Relaxed structures: Ga2PSb

The P and Sb atoms of Ga2PSb were arranged in different patterns on the sites that they share. All patterns used one cell of 16 atoms with 8 of these sites, and the atoms and the lattice relaxed.

Ga2PSb (Ima2), relaxed in PBE (VASP):
{"group": "Ima2", "cell": {"a": 8.292, "b": 8.306, "c": 11.722}, "sites": [["Ga", "4b", 0.25, 0.5095, 0.7426], ["Ga", "4b", 0.25, 0.5172, 0.2579], ["Ga", "8c", 0.0129, 0.7353, 0.4996], ["P", "4a", 0, 0, 0.1236], ["P", "4b", 0.25, 0.7487, 0.8756], ["Sb", "4a", 0, 0, 0.6243], ["Sb", "4b", 0.25, 0.2482, 0.8745]]}

Ga2PSb (F-43m), relaxed in PBE (VASP):
{"group": "F-43m", "cell": {"a": 11.744}, "sites": [["Ga", "4a", 0, 0, 0], ["Ga", "4b", 0, 0, 0.5], ["Ga", "24g", 0.015, 0.25, 0.75], ["P", "16e", 0.1264, 0.1264, 0.8736], ["Sb", "16e", 0.1258, 0.1258, 0.3742]]}
